Relaxed structures: CsCdBr3

In CsCdBr3, one Cd atom in 12 was replaced by Zn or Hg. All runs used one cell of 60 atoms, in which the atoms and the lattice relaxed.

CsCdBr3 (P63/mmc), relaxed in r2SCAN+rVV10+SOC:
{"group": "P6_3/mmc", "cell": {"a": 7.635, "c": 6.655}, "sites": [["Br", "6h", 0.168, 0.3359, 0.25], ["Cd", "2a", 0, 0, 0], ["Cs", "2d", "1/3", "2/3", 0.75]]}

Zn substituting for Cd in CsCdBr3 (P63/mmc), 1 in 12, relaxed in HSE06:
{"group": "P-31m", "cell": {"a": 13.566, "c": 13.651}, "sites": [["Br", "6k", 0, 0.157, 0.6161], ["Br", "6k", 0, 0.1618, 0.1267], ["Br", "12l", 0.1707, 0.5038, 0.625], ["Br", "12l", 0.1708, 0.5039, 0.125], ["Cd", "1a", 0, 0, 0], ["Cd", "2c", "1/3", "2/3", 0], ["Cd", "2d", "1/3", "2/3", 0.5], ["Cd", "2e", 0, 0, 0.2529], ["Cd", "4h", "1/3", "2/3", 0.25], ["Cs", "6k", 0, 0.3313, 0.3781], ["Cs", "6k", 0, 0.3341, 0.8746], ["Zn", "1b", 0, 0, 0.5]]}

Zn substituting for Cd in CsCdBr3 (P63/mmc), 1 in 12, relaxed in PBEsol:
{"group": "P-31m", "cell": {"a": 13.18, "c": 13.351}, "sites": [["Br", "6k", 0, 0.1609, 0.616], ["Br", "6k", 0, 0.1662, 0.1266], ["Br", "12l", 0.1663, 0.4995, 0.125], ["Br", "12l", 0.1664, 0.4993, 0.625], ["Cd", "1a", 0, 0, 0], ["Cd", "2c", "1/3", "2/3", 0], ["Cd", "2d", "1/3", "2/3", 0.5], ["Cd", "2e", 0, 0, 0.2526], ["Cd", "4h", "1/3", "2/3", 0.25], ["Cs", "6k", 0, 0.3318, 0.3774], ["Cs", "6k", 0, 0.3338, 0.8743], ["Zn", "1b", 0, 0, 0.5]]}

Zn substituting for Cd in CsCdBr3 (P63/mmc), 1 in 12, relaxed in r2SCAN:
{"group": "P-31m", "cell": {"a": 13.42, "c": 13.476}, "sites": [["Br", "6k", 0, 0.1594, 0.6162], ["Br", "6k", 0, 0.1646, 0.1265], ["Br", "12l", 0.1679, 0.5012, 0.125], ["Br", "12l", 0.1681, 0.5009, 0.625], ["Cd", "1a", 0, 0, 0], ["Cd", "2c", "1/3", "2/3", 0], ["Cd", "2d", "1/3", "2/3", 0.5], ["Cd", "2e", 0, 0, 0.2527], ["Cd", "4h", "1/3", "2/3", 0.25], ["Cs", "6k", 0, 0.332, 0.3768], ["Cs", "6k", 0, 0.3334, 0.8743], ["Zn", "1b", 0, 0, 0.5]]}

Hg substituting for Cd in CsCdBr3 (P63/mmc), 1 in 12, relaxed in HSE06:
{"group": "P-31m", "cell": {"a": 13.587, "c": 13.723}, "sites": [["Br", "6k", 0, 0.1623, 0.1245], ["Br", "6k", 0, 0.1634, 0.6273], ["Br", "12l", 0.1712, 0.5046, 0.125], ["Br", "12l", 0.1712, 0.5046, 0.625], ["Cd", "1a", 0, 0, 0], ["Cd", "2c", "1/3", "2/3", 0], ["Cd", "2d", "1/3", "2/3", 0.5], ["Cd", "2e", 0, 0, 0.2494], ["Cd", "4h", "1/3", "2/3", 0.25], ["Cs", "6k", 0, 0.3333, 0.8759], ["Cs", "6k", 0, 0.3335, 0.3744], ["Hg", "1b", 0, 0, 0.5]]}

Hg substituting for Cd in CsCdBr3 (P63/mmc), 1 in 12, relaxed in PBEsol:
{"group": "P-31m", "cell": {"a": 13.203, "c": 13.419}, "sites": [["Br", "6k", 0, 0.1667, 0.1245], ["Br", "6k", 0, 0.1681, 0.6277], ["Br", "12l", 0.1668, 0.5003, 0.625], ["Br", "12l", 0.1668, 0.5002, 0.125], ["Cd", "1a", 0, 0, 0], ["Cd", "2c", "1/3", "2/3", 0], ["Cd", "2d", "1/3", "2/3", 0.5], ["Cd", "2e", 0, 0, 0.2494], ["Cd", "4h", "1/3", "2/3", 0.25], ["Cs", "6k", 0, 0.3333, 0.8759], ["Cs", "6k", 0, 0.3335, 0.3744], ["Hg", "1b", 0, 0, 0.5]]}

Hg substituting for Cd in CsCdBr3 (P63/mmc), 1 in 12, relaxed in r2SCAN:
{"group": "P-31m", "cell": {"a": 13.446, "c": 13.542}, "sites": [["Br", "6k", 0, 0.165, 0.1246], ["Br", "6k", 0, 0.1666, 0.6276], ["Br", "12l", 0.1684, 0.502, 0.625], ["Br", "12l", 0.1685, 0.5018, 0.125], ["Cd", "1a", 0, 0, 0], ["Cd", "2c", "1/3", "2/3", 0], ["Cd", "2d", "1/3", "2/3", 0.5], ["Cd", "2e", 0, 0, 0.2496], ["Cd", "4h", "1/3", "2/3", 0.25], ["Cs", "6k", 0, 0.3334, 0.3747], ["Cs", "6k", 0, 0.3334, 0.8759], ["Hg", "1b", 0, 0, 0.5]]}

Hg substituting for Cd in CsCdBr3 (P63/mmc), 1 in 12, relaxed in r2SCAN+rVV10+SOC:
{"group": "P-31m", "cell": {"a": 13.229, "c": 13.322}, "sites": [["Br", "6k", 0, 0.1679, 0.1248], ["Br", "6k", 0, 0.1697, 0.6272], ["Br", "12l", 0.1653, 0.499, 0.625], ["Br", "12l", 0.1655, 0.4987, 0.125], ["Cd", "1a", 0, 0, 0], ["Cd", "2c", "1/3", "2/3", 0], ["Cd", "2d", "1/3", "2/3", 0.5], ["Cd", "2e", 0, 0, 0.25], ["Cd", "4h", "1/3", "2/3", 0.25], ["Cs", "6k", 0, 0.3332, 0.375], ["Cs", "6k", 0, 0.3334, 0.8758], ["Hg", "1b", 0, 0, 0.5]]}
